Relaxed structures: PbCd4S3Se2

In PbCd4S3Se2, every Pb atom was replaced by Mg, Zn or Sn. Each began in the structure of PbCd4S3Se2, and the atoms and the lattice relaxed within its symmetry.

PbCd4S3Se2 (R3m), unstable to distortion according to a learned potential, relaxed in PBEsol (VASP):
{"group": "R3m", "cell": {"a": 4.201, "c": 54.427}, "sites": [["Cd", "3a", 0, 0, 0.2029], ["Cd", "3a", 0, 0, 0.597], ["Cd", "3a", 0, 0, 0.809], ["Cd", "3a", 0, 0, 0.9907], ["Pb", "3a", 0, 0, 0.3989], ["S", "3a", 0, 0, 0.1558], ["S", "3a", 0, 0, 0.5499], ["S", "3a", 0, 0, 0.9439], ["Se", "3a", 0, 0, 0.3421], ["Se", "3a", 0, 0, 0.7599]]}

MgCd4S3Se2 (R3m), relaxed in PBEsol (VASP):
{"group": "R3m", "cell": {"a": 4.175, "c": 51.112}, "sites": [["Cd", "3a", 0, 0, 0.0024], ["Cd", "3a", 0, 0, 0.198], ["Cd", "3a", 0, 0, 0.4008], ["Cd", "3a", 0, 0, 0.7993], ["Mg", "3a", 0, 0, 0.5994], ["S", "3a", 0, 0, 0.0517], ["S", "3a", 0, 0, 0.4503], ["S", "3a", 0, 0, 0.8488], ["Se", "3a", 0, 0, 0.2496], ["Se", "3a", 0, 0, 0.6497]]}

ZnCd4S3Se2 (R3m), relaxed in r2SCAN (VASP):
{"group": "R3m", "cell": {"a": 4.16, "c": 51.18}, "sites": [["Cd", "3a", 0, 0, 0.1999], ["Cd", "3a", 0, 0, 0.5996], ["Cd", "3a", 0, 0, 0.8001], ["Cd", "3a", 0, 0, 0.9992], ["S", "3a", 0, 0, 0.1502], ["S", "3a", 0, 0, 0.5499], ["S", "3a", 0, 0, 0.9497], ["Se", "3a", 0, 0, 0.3527], ["Se", "3a", 0, 0, 0.7482], ["Zn", "3a", 0, 0, 0.4005]]}

ZnCd4S3Se2 (R3m), relaxed in PBEsol (VASP):
{"group": "R3m", "cell": {"a": 4.129, "c": 50.768}, "sites": [["Cd", "3a", 0, 0, 0.0009], ["Cd", "3a", 0, 0, 0.1998], ["Cd", "3a", 0, 0, 0.4004], ["Cd", "3a", 0, 0, 0.8], ["S", "3a", 0, 0, 0.0504], ["S", "3a", 0, 0, 0.4501], ["S", "3a", 0, 0, 0.8497], ["Se", "3a", 0, 0, 0.2517], ["Se", "3a", 0, 0, 0.6475], ["Zn", "3a", 0, 0, 0.5995]]}

SnCd4S3Se2 (R3m), unstable to distortion according to a learned potential, relaxed in PBEsol (VASP):
{"group": "R3m", "cell": {"a": 4.183, "c": 54.386}, "sites": [["Cd", "3a", 0, 0, 0.2027], ["Cd", "3a", 0, 0, 0.5971], ["Cd", "3a", 0, 0, 0.8085], ["Cd", "3a", 0, 0, 0.991], ["S", "3a", 0, 0, 0.1555], ["S", "3a", 0, 0, 0.5499], ["S", "3a", 0, 0, 0.9442], ["Se", "3a", 0, 0, 0.3428], ["Se", "3a", 0, 0, 0.7592], ["Sn", "3a", 0, 0, 0.399]]}
